Relaxed structures: Nb6CN2

The outermost plane of Nb on both faces of a (10-10) film of Nb6CN2 was replaced by Ti, Ta or W. The film has 18 atoms in its cell. They relaxed, at the in-plane lattice that an earlier step gave it.

A (10-10) film of Nb6CN2, about 9 Å thick (on the ordered crystal's own axes), relaxed in PBEsol (our DFT code):
18
Lattice="5.303 0 0 0 4.9443 0 0 0 20.6729" pbc="T T F"
N 0 2.472 6.522
Nb 3.627 1.388 6.653
Nb 1.676 3.557 6.653
C 2.651 0 7.958
Nb 0.873 1.245 8.036
Nb 4.43 3.699 8.036
Nb 3.522 1.244 9.55
Nb 1.781 3.7 9.55
N 0 2.472 9.593
Nb 0.871 1.244 11.123
N 2.651 2.472 11.079
Nb 4.432 3.7 11.123
Nb 3.525 1.245 12.637
Nb 1.778 3.699 12.637
C 0 0 12.715
Nb 0.975 1.388 14.02
Nb 4.328 3.557 14.02
N 2.651 2.472 14.151

A (10-10) film of Nb6CN2, about 9 Å thick (on the ordered crystal's own axes), relaxed in optPBE-vdW (VASP):
18
Lattice="5.303 0 0 0 4.9443 0 0 0 20.6729" pbc="T T F"
N 0 2.472 6.416
Nb 3.624 1.39 6.564
Nb 1.679 3.555 6.564
C 2.651 0 7.905
Nb 0.879 1.252 7.991
Nb 4.424 3.692 7.991
Nb 3.521 1.234 9.536
Nb 1.782 3.711 9.536
N 0 2.472 9.583
Nb 0.87 1.234 11.137
N 2.651 2.472 11.09
Nb 4.433 3.711 11.137
Nb 3.531 1.252 12.682
Nb 1.772 3.692 12.682
C 0 0 12.768
Nb 0.973 1.39 14.109
Nb 4.33 3.555 14.109
N 2.651 2.472 14.257

A (10-10) film of Nb6CN2, about 9 Å thick (on the ordered crystal's own axes), relaxed in r2SCAN (our DFT code):
18
Lattice="5.303 0 0 0 4.9443 0 0 0 20.6729" pbc="T T F"
N 0 2.472 6.473
Nb 3.635 1.387 6.605
Nb 1.668 3.557 6.605
C 2.651 0 7.918
Nb 0.879 1.251 8.009
Nb 4.424 3.693 8.009
Nb 3.523 1.236 9.54
Nb 1.78 3.709 9.54
N 0 2.472 9.593
Nb 0.872 1.236 11.133
N 2.651 2.472 11.08
Nb 4.431 3.709 11.133
Nb 3.531 1.251 12.664
Nb 1.772 3.693 12.664
C 0 0 12.755
Nb 0.984 1.387 14.068
Nb 4.319 3.557 14.068
N 2.651 2.472 14.2

A (10-10) film of Nb6CN2, about 9 Å thick (on the ordered crystal's own axes), relaxed in optB88-vdW (CP2K):
18
Lattice="5.303 0 0 0 4.9443 0 0 0 20.6729" pbc="T T F"
N 0 2.472 6.394
Nb 3.614 1.395 6.546
Nb 1.689 3.55 6.546
C 2.651 0 7.897
Nb 0.876 1.252 7.982
Nb 4.426 3.693 7.982
Nb 3.518 1.233 9.534
Nb 1.785 3.711 9.534
N 0 2.472 9.577
Nb 0.866 1.233 11.139
N 2.651 2.472 11.096
Nb 4.437 3.711 11.139
Nb 3.528 1.252 12.691
Nb 1.775 3.693 12.691
C 0 0 12.775
Nb 0.963 1.395 14.127
Nb 4.34 3.55 14.127
N 2.651 2.472 14.279

A (10-10) film of Nb6CN2, about 9 Å thick (on the ordered crystal's own axes), with Ti for the outermost Nb, relaxed in PBEsol (our DFT code):
18
Lattice="5.303 0 0 0 4.9443 0 0 0 20.6272" pbc="T T F"
N 0 2.472 6.54
Ti 3.719 1.355 6.656
Ti 1.584 3.589 6.656
C 2.651 0 7.885
Nb 0.896 1.252 8.029
Nb 4.407 3.693 8.029
Nb 3.533 1.233 9.532
Nb 1.769 3.711 9.532
N 0 2.472 9.576
Nb 0.882 1.233 11.095
N 2.651 2.472 11.051
Nb 4.421 3.711 11.095
Nb 3.548 1.252 12.599
Nb 1.755 3.693 12.599
C 0 0 12.742
Ti 1.067 1.355 13.971
Ti 4.236 3.589 13.971
N 2.651 2.472 14.087

A (10-10) film of Nb6CN2, about 9 Å thick (on the ordered crystal's own axes), with Ti for the outermost Nb, relaxed in optPBE-vdW (VASP):
18
Lattice="5.303 0 0 0 4.9443 0 0 0 20.6272" pbc="T T F"
N 0 2.472 6.454
Ti 3.709 1.356 6.569
Ti 1.594 3.588 6.569
C 2.651 0 7.834
Nb 0.899 1.254 7.982
Nb 4.404 3.69 7.982
Nb 3.535 1.223 9.519
Nb 1.768 3.721 9.519
N 0 2.472 9.566
Nb 0.883 1.223 11.108
N 2.651 2.472 11.061
Nb 4.42 3.721 11.108
Nb 3.551 1.254 12.645
Nb 1.752 3.69 12.645
C 0 0 12.793
Ti 1.057 1.356 14.058
Ti 4.246 3.588 14.058
N 2.651 2.472 14.173

A (10-10) film of Nb6CN2, about 9 Å thick (on the ordered crystal's own axes), with Ti for the outermost Nb, relaxed in r2SCAN (our DFT code):
18
Lattice="5.303 0 0 0 4.9443 0 0 0 20.6272" pbc="T T F"
N 0 2.472 6.495
Ti 3.728 1.354 6.608
Ti 1.575 3.591 6.608
C 2.651 0 7.843
Nb 0.903 1.257 8
Nb 4.4 3.687 8
Nb 3.539 1.224 9.525
Nb 1.764 3.72 9.525
N 0 2.472 9.577
N 2.651 2.472 11.05
Nb 0.888 1.224 11.103
Nb 4.415 3.72 11.103
Nb 3.554 1.257 12.627
Nb 1.749 3.687 12.627
C 0 0 12.784
Ti 1.076 1.354 14.019
Ti 4.227 3.591 14.019
N 2.651 2.472 14.132

A (10-10) film of Nb6CN2, about 9 Å thick (on the ordered crystal's own axes), with Ti for the outermost Nb, relaxed in optB88-vdW (CP2K):
18
Lattice="5.303 0 0 0 4.9443 0 0 0 20.6272" pbc="T T F"
N 0 2.472 6.439
Ti 3.703 1.365 6.564
Ti 1.599 3.58 6.564
C 2.651 0 7.821
Nb 0.898 1.252 7.973
Nb 4.405 3.693 7.973
Nb 3.534 1.223 9.516
Nb 1.769 3.721 9.516
N 0 2.472 9.562
Nb 0.882 1.223 11.111
N 2.651 2.472 11.065
Nb 4.421 3.721 11.111
Nb 3.55 1.252 12.655
Nb 1.753 3.693 12.655
C 0 0 12.806
Ti 1.052 1.365 14.064
Ti 4.251 3.58 14.064
N 2.651 2.472 14.189

A (10-10) film of Nb6CN2, about 9 Å thick (on the ordered crystal's own axes), with Ta for the outermost Nb, relaxed in PBEsol (our DFT code):
18
Lattice="5.303 0 0 0 4.9443 0 0 0 20.6272" pbc="T T F"
N 0 2.472 6.48
Ta 3.633 1.395 6.644
Ta 1.67 3.55 6.644
C 2.651 0 7.932
Nb 0.876 1.238 8.009
Nb 4.427 3.706 8.009
Nb 3.528 1.246 9.525
Nb 1.775 3.699 9.525
N 0 2.472 9.575
Nb 0.876 1.246 11.103
N 2.651 2.472 11.053
Nb 4.427 3.699 11.103
Nb 3.528 1.238 12.618
Nb 1.775 3.706 12.618
C 0 0 12.695
Ta 0.981 1.395 13.984
Ta 4.321 3.55 13.984
N 2.651 2.472 14.147

A (10-10) film of Nb6CN2, about 9 Å thick (on the ordered crystal's own axes), with Ta for the outermost Nb, relaxed in optPBE-vdW (VASP):
18
Lattice="5.303 0 0 0 4.9443 0 0 0 20.6272" pbc="T T F"
N 0 2.472 6.362
Ta 3.631 1.393 6.552
Ta 1.672 3.551 6.552
C 2.651 0 7.881
Nb 0.882 1.248 7.964
Nb 4.421 3.696 7.964
Nb 3.528 1.235 9.511
Nb 1.775 3.71 9.511
N 0 2.472 9.565
Nb 0.876 1.235 11.116
N 2.651 2.472 11.062
Nb 4.427 3.71 11.116
C 0 0 12.746
Nb 3.533 1.248 12.663
Nb 1.77 3.696 12.663
Ta 0.98 1.393 14.076
Ta 4.323 3.551 14.076
N 2.651 2.472 14.265

A (10-10) film of Nb6CN2, about 9 Å thick (on the ordered crystal's own axes), with Ta for the outermost Nb, relaxed in r2SCAN (our DFT code):
18
Lattice="5.303 0 0 0 4.9443 0 0 0 20.6272" pbc="T T F"
N 0 2.472 6.429
Ta 3.642 1.396 6.598
Ta 1.661 3.548 6.598
C 2.651 0 7.889
Nb 0.883 1.244 7.983
Nb 4.42 3.7 7.983
Nb 3.53 1.237 9.515
Nb 1.773 3.707 9.515
N 0 2.472 9.575
Nb 0.879 1.237 11.113
N 2.651 2.472 11.053
Nb 4.424 3.707 11.113
Nb 3.534 1.244 12.645
Nb 1.769 3.7 12.645
C 0 0 12.738
Ta 0.991 1.396 14.029
Ta 4.312 3.548 14.029
N 2.651 2.472 14.199

A (10-10) film of Nb6CN2, about 9 Å thick (on the ordered crystal's own axes), with Ta for the outermost Nb, relaxed in optB88-vdW (CP2K):
18
Lattice="5.303 0 0 0 4.9443 0 0 0 20.6272" pbc="T T F"
N 0 2.472 6.343
Ta 3.641 1.403 6.544
Ta 1.662 3.541 6.544
C 2.651 0 7.849
Nb 0.884 1.248 7.961
Nb 4.419 3.696 7.961
Nb 3.525 1.232 9.506
Nb 1.778 3.713 9.506
N 0 2.472 9.566
Nb 0.874 1.232 11.121
N 2.651 2.472 11.061
Nb 4.429 3.713 11.121
Nb 3.536 1.248 12.667
Nb 1.767 3.696 12.667
C 0 0 12.778
Ta 0.99 1.403 14.083
Ta 4.313 3.541 14.083
N 2.651 2.472 14.284

A (10-10) film of Nb6CN2, about 9 Å thick (on the ordered crystal's own axes), with W for the outermost Nb, relaxed in PBEsol (our DFT code):
18
Lattice="5.303 0 0 0 4.9443 0 0 0 20.6272" pbc="T T F"
N 0 2.472 6.387
W 3.632 1.489 6.747
W 1.671 3.455 6.747
C 2.651 0 7.903
Nb 0.878 1.249 7.994
Nb 4.425 3.695 7.994
Nb 3.505 1.234 9.535
Nb 1.798 3.71 9.535
N 0 2.472 9.56
Nb 0.854 1.234 11.092
N 2.651 2.472 11.067
Nb 4.449 3.71 11.092
Nb 3.529 1.249 12.634
Nb 1.774 3.695 12.634
C 0 0 12.724
W 0.98 1.489 13.88
W 4.323 3.455 13.88
N 2.651 2.472 14.241

A (10-10) film of Nb6CN2, about 9 Å thick (on the ordered crystal's own axes), with W for the outermost Nb, relaxed in optPBE-vdW (VASP):
18
Lattice="5.303 0 0 0 4.9443 0 0 0 20.6272" pbc="T T F"
N 0 2.472 6.267
W 3.627 1.489 6.657
W 1.676 3.455 6.657
C 2.651 0 7.852
Nb 0.883 1.259 7.95
Nb 4.42 3.685 7.95
Nb 3.506 1.223 9.524
Nb 1.797 3.721 9.524
N 0 2.472 9.551
Nb 0.854 1.223 11.104
N 2.651 2.472 11.076
Nb 4.449 3.721 11.104
Nb 3.535 1.259 12.678
Nb 1.768 3.685 12.678
C 0 0 12.775
W 0.976 1.489 13.97
W 4.327 3.455 13.97
N 2.651 2.472 14.36

A (10-10) film of Nb6CN2, about 9 Å thick (on the ordered crystal's own axes), with W for the outermost Nb, relaxed in r2SCAN (our DFT code):
18
Lattice="5.303 0 0 0 4.9443 0 0 0 20.6272" pbc="T T F"
N 0 2.472 6.346
W 3.626 1.508 6.701
W 1.677 3.436 6.701
C 2.651 0 7.857
Nb 0.89 1.254 7.969
Nb 4.413 3.691 7.969
Nb 3.508 1.224 9.53
Nb 1.795 3.72 9.53
N 0 2.472 9.559
Nb 0.856 1.224 11.097
N 2.651 2.472 11.068
Nb 4.447 3.72 11.097
Nb 3.542 1.254 12.658
Nb 1.761 3.691 12.658
C 0 0 12.77
W 0.975 1.508 13.926
W 4.328 3.436 13.926
N 2.651 2.472 14.281

A (10-10) film of Nb6CN2, about 9 Å thick (on the ordered crystal's own axes), with W for the outermost Nb, relaxed in optB88-vdW (CP2K):
18
Lattice="5.303 0 0 0 4.9443 0 0 0 20.6272" pbc="T T F"
N 0 2.472 6.253
W 3.632 1.504 6.649
W 1.67 3.441 6.649
C 2.651 0 7.822
Nb 0.883 1.257 7.948
Nb 4.42 3.688 7.948
Nb 3.503 1.221 9.517
Nb 1.8 3.723 9.517
N 0 2.472 9.552
Nb 0.852 1.221 11.11
N 2.651 2.472 11.075
Nb 4.451 3.723 11.11
Nb 3.534 1.257 12.68
Nb 1.769 3.688 12.68
C 0 0 12.805
W 0.981 1.504 13.978
W 4.322 3.441 13.978
N 2.651 2.472 14.374
